Relaxed structures: ZrTi2N3

The Ti and Zr atoms of ZrTi2N3 were arranged in different patterns on the sites that they share. All patterns used one cell of 12 atoms with 6 of these sites, and the atoms and the lattice relaxed.

ZrTi2N3 (P-3m1), P-3m1 order with 33% unlike pairs, relaxed in PBEsol (Quantum ESPRESSO):
{"group": "P-3m1", "cell": {"a": 3.061, "c": 7.486}, "sites": [["N", "1b", 0, 0, 0.5], ["N", "2d", "1/3", "2/3", 0.1835], ["Ti", "2d", "1/3", "2/3", 0.6587], ["Zr", "1a", 0, 0, 0]]}

ZrTi2N3 (P-3m1), P3m1 order with 33% unlike pairs, relaxed in PBEsol (Quantum ESPRESSO):
{"group": "P-3m1", "cell": {"a": 3.061, "c": 7.486}, "sites": [["N", "1b", 0, 0, 0.5], ["N", "2d", "1/3", "2/3", 0.1835], ["Ti", "2d", "1/3", "2/3", 0.6587], ["Zr", "1a", 0, 0, 0]]}

ZrTi2N3 (P-3m1), P-3m1 order with 17% unlike pairs, relaxed in PBEsol (Quantum ESPRESSO):
{"group": "P-3m1", "cell": {"a": 3.06, "c": 14.987}, "sites": [["N", "1a", 0, 0, 0], ["N", "1b", 0, 0, 0.5], ["N", "2d", "1/3", "2/3", 0.3165], ["N", "2d", "1/3", "2/3", 0.8415], ["Ti", "2c", 0, 0, 0.2385], ["Ti", "2d", "1/3", "2/3", 0.0794], ["Zr", "2d", "1/3", "2/3", 0.5912]]}

ZrTi2N3 (P-3m1), P3m1 order with 17% unlike pairs, relaxed in PBEsol (Quantum ESPRESSO):
{"group": "P-3m1", "cell": {"a": 3.06, "c": 14.987}, "sites": [["N", "1a", 0, 0, 0], ["N", "1b", 0, 0, 0.5], ["N", "2d", "1/3", "2/3", 0.3165], ["N", "2d", "1/3", "2/3", 0.8415], ["Ti", "2c", 0, 0, 0.2385], ["Ti", "2d", "1/3", "2/3", 0.0794], ["Zr", "2d", "1/3", "2/3", 0.5912]]}
